Relaxed structures: Li7TaO6

A uniaxial stress strained Li7TaO6 along [0001]. Positive strain is tensile. The atoms and the rest of the lattice relaxed, so that the only stress is the imposed one.

Li7TaO6 (R3), relaxed in AM05 (VASP):
{"group": "R3", "cell": {"a": 5.558, "c": 14.603}, "sites": [["Li", "3a", 0, 0, 0.0011], ["Li", "9b", 0.0563, 0.3394, 0.8729], ["Li", "9b", 0.0627, 0.6823, 0.1025], ["O", "9b", 0.0094, 0.7164, 0.5727], ["O", "9b", 0.0216, 0.3902, 0.4015], ["Ta", "3a", 0, 0, 0.6531]]}

Li7TaO6 (R3), relaxed in WC (SIESTA):
{"group": "R3", "cell": {"a": 5.593, "c": 14.528}, "sites": [["Li", "3a", 0, 0, 0.9999], ["Li", "9b", 0.0592, 0.3408, 0.8739], ["Li", "9b", 0.0661, 0.6833, 0.1014], ["O", "9b", 0.0102, 0.7177, 0.573], ["O", "9b", 0.0219, 0.3913, 0.4014], ["Ta", "3a", 0, 0, 0.6534]]}

Li7TaO6 (R3), -2.4% uniaxial strain along [0001], relaxed in r2SCAN (our DFT code):
{"group": "R3", "cell": {"a": 5.556, "c": 14.225}, "sites": [["Li", "3a", 0, 0, 0.0014], ["Li", "9b", 0.0579, 0.3402, 0.8728], ["Li", "9b", 0.065, 0.6837, 0.1024], ["O", "9b", 0.0087, 0.7151, 0.572], ["O", "9b", 0.0201, 0.3888, 0.4022], ["Ta", "3a", 0, 0, 0.6532]]}

Li7TaO6 (R3), -2.4% uniaxial strain along [0001], relaxed in PBEsol (our DFT code):
{"group": "R3", "cell": {"a": 5.563, "c": 14.199}, "sites": [["Li", "3a", 0, 0, 0.0014], ["Li", "9b", 0.058, 0.3405, 0.8731], ["Li", "9b", 0.0651, 0.6832, 0.102], ["O", "9b", 0.0087, 0.7151, 0.5721], ["O", "9b", 0.0201, 0.3889, 0.4021], ["Ta", "3a", 0, 0, 0.6532]]}

Li7TaO6 (R3), -2.4% uniaxial strain along [0001], relaxed in AM05 (VASP):
{"group": "R3", "cell": {"a": 5.598, "c": 14.252}, "sites": [["Li", "3a", 0, 0, 0.0021], ["Li", "9b", 0.0582, 0.3402, 0.8735], ["Li", "9b", 0.0651, 0.683, 0.1017], ["O", "9b", 0.0081, 0.7161, 0.5723], ["O", "9b", 0.0212, 0.3902, 0.4018], ["Ta", "3a", 0, 0, 0.6531]]}

Li7TaO6 (R3), -2.4% uniaxial strain along [0001], relaxed in WC (SIESTA):
{"group": "R3", "cell": {"a": 5.633, "c": 14.176}, "sites": [["Li", "3a", 0, 0, 0.001], ["Li", "9b", 0.0612, 0.3419, 0.8747], ["Li", "9b", 0.0685, 0.6837, 0.1004], ["O", "9b", 0.0087, 0.7173, 0.5727], ["O", "9b", 0.0216, 0.3911, 0.4017], ["Ta", "3a", 0, 0, 0.6534]]}

Li7TaO6 (R3), -1.2% uniaxial strain along [0001], relaxed in r2SCAN (our DFT code):
{"group": "R3", "cell": {"a": 5.535, "c": 14.4}, "sites": [["Li", "3a", 0, 0, 0.999], ["Li", "9b", 0.0063, 0.3902, 0.461], ["Li", "9b", 0.0167, 0.7304, 0.5638], ["O", "9b", 0.0486, 0.676, 0.0945], ["O", "9b", 0.0555, 0.3537, 0.9313], ["Ta", "3a", 0, 0, 0.3468]]}

Li7TaO6 (R3), -1.2% uniaxial strain along [0001], relaxed in PBEsol (our DFT code):
{"group": "R3", "cell": {"a": 5.543, "c": 14.374}, "sites": [["Li", "3a", 0, 0, 0.001], ["Li", "9b", 0.057, 0.34, 0.8727], ["Li", "9b", 0.0638, 0.6829, 0.1025], ["O", "9b", 0.0094, 0.7153, 0.5723], ["O", "9b", 0.0203, 0.3889, 0.402], ["Ta", "3a", 0, 0, 0.6532]]}

Li7TaO6 (R3), -1.2% uniaxial strain along [0001], relaxed in AM05 (VASP):
{"group": "R3", "cell": {"a": 5.578, "c": 14.427}, "sites": [["Li", "3a", 0, 0, 0.0016], ["Li", "9b", 0.0572, 0.3397, 0.8731], ["Li", "9b", 0.0639, 0.6826, 0.1022], ["O", "9b", 0.0088, 0.7163, 0.5724], ["O", "9b", 0.0214, 0.3902, 0.4016], ["Ta", "3a", 0, 0, 0.6531]]}

Li7TaO6 (R3), -1.2% uniaxial strain along [0001], relaxed in WC (SIESTA):
{"group": "R3", "cell": {"a": 5.613, "c": 14.35}, "sites": [["Li", "3a", 0, 0, 0.0004], ["Li", "9b", 0.0602, 0.3413, 0.8743], ["Li", "9b", 0.0672, 0.6835, 0.101], ["O", "9b", 0.0095, 0.7176, 0.5728], ["O", "9b", 0.0218, 0.3912, 0.4016], ["Ta", "3a", 0, 0, 0.6534]]}

Li7TaO6 (R3), +1.2% uniaxial strain along [0001], relaxed in r2SCAN (our DFT code):
{"group": "R3", "cell": {"a": 5.498, "c": 14.75}, "sites": [["Li", "3a", 0, 0, 0.9998], ["Li", "9b", 0.0056, 0.3884, 0.4614], ["Li", "9b", 0.0161, 0.728, 0.5632], ["O", "9b", 0.0488, 0.6771, 0.094], ["O", "9b", 0.0554, 0.3541, 0.9316], ["Ta", "3a", 0, 0, 0.3469]]}

Li7TaO6 (R3), +1.2% uniaxial strain along [0001], relaxed in PBEsol (our DFT code):
{"group": "R3", "cell": {"a": 5.505, "c": 14.723}, "sites": [["Li", "3a", 0, 0, 0.9998], ["Li", "9b", 0.006, 0.3885, 0.461], ["Li", "9b", 0.0156, 0.728, 0.5635], ["O", "9b", 0.0488, 0.6771, 0.0939], ["O", "9b", 0.0555, 0.3541, 0.9317], ["Ta", "3a", 0, 0, 0.3468]]}

Li7TaO6 (R3), +1.2% uniaxial strain along [0001], relaxed in AM05 (VASP):
{"group": "R3", "cell": {"a": 5.54, "c": 14.778}, "sites": [["Li", "3a", 0, 0, 0.0007], ["Li", "9b", 0.0554, 0.3391, 0.8727], ["Li", "9b", 0.0615, 0.6821, 0.1028], ["O", "9b", 0.01, 0.7165, 0.5729], ["O", "9b", 0.0218, 0.39, 0.4012], ["Ta", "3a", 0, 0, 0.6531]]}

Li7TaO6 (R3), +1.2% uniaxial strain along [0001], relaxed in WC (SIESTA):
{"group": "R3", "cell": {"a": 5.574, "c": 14.698}, "sites": [["Li", "3a", 0, 0, 0.9996], ["Li", "9b", 0.0583, 0.3404, 0.8736], ["Li", "9b", 0.0649, 0.6831, 0.1018], ["O", "9b", 0.0107, 0.7178, 0.5733], ["O", "9b", 0.0221, 0.3913, 0.4012], ["Ta", "3a", 0, 0, 0.6534]]}

Li7TaO6 (R3), +2.4% uniaxial strain along [0001], relaxed in r2SCAN (our DFT code):
{"group": "R3", "cell": {"a": 5.481, "c": 14.925}, "sites": [["Li", "3a", 0, 0, 0.9999], ["Li", "9b", 0.0542, 0.3388, 0.8719], ["Li", "9b", 0.0601, 0.6825, 0.1036], ["O", "9b", 0.0108, 0.7154, 0.5729], ["O", "9b", 0.0209, 0.3885, 0.4015], ["Ta", "3a", 0, 0, 0.6531]]}

Li7TaO6 (R3), +2.4% uniaxial strain along [0001], relaxed in PBEsol (our DFT code):
{"group": "R3", "cell": {"a": 5.487, "c": 14.897}, "sites": [["Li", "3a", 0, 0, 0.0002], ["Li", "9b", 0.0059, 0.3876, 0.4611], ["Li", "9b", 0.0155, 0.7268, 0.5634], ["O", "9b", 0.0487, 0.6775, 0.0937], ["O", "9b", 0.0553, 0.3542, 0.932], ["Ta", "3a", 0, 0, 0.3468]]}

Li7TaO6 (R3), +2.4% uniaxial strain along [0001], relaxed in AM05 (VASP):
{"group": "R3", "cell": {"a": 5.522, "c": 14.953}, "sites": [["Li", "3a", 0, 0, 0.9997], ["Li", "9b", 0.0056, 0.3879, 0.4606], ["Li", "9b", 0.0153, 0.7269, 0.5638], ["O", "9b", 0.0498, 0.6771, 0.0935], ["O", "9b", 0.0565, 0.3553, 0.9324], ["Ta", "3a", 0, 0, 0.3469]]}

Li7TaO6 (R3), +2.4% uniaxial strain along [0001], relaxed in WC (SIESTA):
{"group": "R3", "cell": {"a": 5.557, "c": 14.873}, "sites": [["Li", "3a", 0, 0, 0.0008], ["Li", "9b", 0.0068, 0.3909, 0.4598], ["Li", "9b", 0.0162, 0.7304, 0.5646], ["O", "9b", 0.0512, 0.6778, 0.0931], ["O", "9b", 0.0578, 0.3556, 0.9324], ["Ta", "3a", 0, 0, 0.3466]]}

Li7TaO6 (R3), +2.4% uniaxial strain along [0001], other dimensions held, relaxed in r2SCAN (our DFT code):
{"group": "R3", "cell": {"a": 5.516, "c": 14.925}, "sites": [["Li", "3a", 0, 0, 0.0008], ["Li", "9b", 0.0547, 0.3382, 0.8721], ["Li", "9b", 0.0604, 0.6823, 0.1034], ["O", "9b", 0.0105, 0.7164, 0.5728], ["O", "9b", 0.0217, 0.3898, 0.4013], ["Ta", "3a", 0, 0, 0.6529]]}

Li7TaO6 (R3), +2.4% uniaxial strain along [0001], other dimensions held, relaxed in PBEsol (our DFT code):
{"group": "R3", "cell": {"a": 5.523, "c": 14.897}, "sites": [["Li", "3a", 0, 0, 0.9993], ["Li", "9b", 0.0053, 0.3881, 0.4608], ["Li", "9b", 0.0152, 0.7271, 0.5636], ["O", "9b", 0.0498, 0.6771, 0.0937], ["O", "9b", 0.0566, 0.3551, 0.9322], ["Ta", "3a", 0, 0, 0.347]]}

Li7TaO6 (R3), +2.4% uniaxial strain along [0001], other dimensions held, relaxed in AM05 (VASP):
{"group": "R3", "cell": {"a": 5.558, "c": 14.953}, "sites": [["Li", "3a", 0, 0, 0.0013], ["Li", "9b", 0.0551, 0.3384, 0.873], ["Li", "9b", 0.0604, 0.6815, 0.1027], ["O", "9b", 0.01, 0.7175, 0.5731], ["O", "9b", 0.0228, 0.3911, 0.4008], ["Ta", "3a", 0, 0, 0.6529]]}

Li7TaO6 (R3), +2.4% uniaxial strain along [0001], other dimensions held, relaxed in WC (SIESTA):
{"group": "R3", "cell": {"a": 5.593, "c": 14.873}, "sites": [["Li", "3a", 0, 0, 0], ["Li", "9b", 0.0063, 0.3912, 0.4596], ["Li", "9b", 0.016, 0.7306, 0.5649], ["O", "9b", 0.0522, 0.6775, 0.0932], ["O", "9b", 0.059, 0.3565, 0.9325], ["Ta", "3a", 0, 0, 0.3468]]}
